Relaxed structures: Co2PCl

In Co2PCl, every Co atom was replaced by Mg, Fe or Ni. Each began in the structure of Co2PCl, and the atoms and the lattice relaxed within its symmetry.

Mg2PCl (P-4m2), held on the lattice of Co2PCl, relaxed in PBE (VASP):
{"group": "P-4m2", "cell": {"a": 2.947, "c": 6.854}, "sites": [["Cl", "1c", 0.5, 0.5, 0.5], ["Mg", "2g", 0, 0.5, 0.747], ["P", "1b", 0.5, 0.5, 0]]}
